Computed properties of CuAg3Cd2Ge2Te8 (C2)

This crystal was built from Cu2CdGeTe4 (I-42m) by replacing 75% of the Cu by Ag in an ordered pattern.

How was it computed?
We optimised the atoms and lattice with plane-wave PBEsol in VASP, keeping the symmetry. We then ran the hybrid HSE06 (VASP) on the result. For comparison we relaxed it with the machine-learned potential PET-MAD-S 1.6+D3(BJ).

Computing times, on virtual CPUs of a shared Intel Xeon server
Method | k-points | One run
PBEsol (VASP) | 3×3×3 | not given
TM (VASP) | 3×3×3 | not given
r2SCAN (GPAW) | 3×3×3 | 20 min on 8 CPUs
ωB97X (VASP) | 2×2×2 | not given
HSE06 (VASP) | 2×2×2 | not given
PET-MAD-S 1.6+D3(BJ) | n/a | under 1 s on 1 CPU
One run is the wall time to compute the 16-atom cell from scratch, at fixed geometry with those k-points, plus any analysis of its bands, orbitals and charges, which differs between methods.

Spin-orbit coupling is left out of the properties listed below, though the crystal holds Te.

What does the calculation predict?
Method | Band gap (eV) | Formation energy (eV/atom) | Volume per atom (Å³) | Bulk modulus (GPa)
PBEsol | 0.00 | −0.111 | 30.41 | n/a
HSE06 | 0.54 | n/a | n/a | n/a
PET-MAD-S 1.6+D3(BJ) | n/a | −0.186 | 30.76 | 46

It has no band gap in PBEsol. ωB97X typically makes a semiconductor's gap 4.2 eV too wide. The hybrid ωB97X in the program VASP disagrees on the band gap, giving 4.55 eV.

What is known of its stability?
At 0 K, PET-MAD-S 1.6+D3(BJ) finds no imaginary vibration at the zone centre.

Where are the atoms?
The crystal is monoclinic (C2). Its primitive cell in fractional coordinates:
a, b, c = 7.587, 7.587, 8.902 Å; α, β, γ = 89.99°, 90.01°, 71.69°
Ag 0.5051 0.0051 0.75
Ag 0.9941 0.4941 0.25
Ag 0.502 0.002 0.25
Cu 0.9984 0.4984 0.75
Ge 0.4985 0.5016 0.9951
Ge 0.0016 0.9985 0.5049
Cd 0.998 0.0014 0.9969
Cd 0.5014 0.498 0.5031
Te 0.391 0.8648 0.9991
Te 0.8967 0.3672 0.5136
Te 0.8787 0.8522 0.7367
Te 0.3737 0.3767 0.2347
Te 0.8672 0.3967 0.9864
Te 0.3648 0.891 0.5009
Te 0.3522 0.3787 0.7633
Te 0.8767 0.8737 0.2653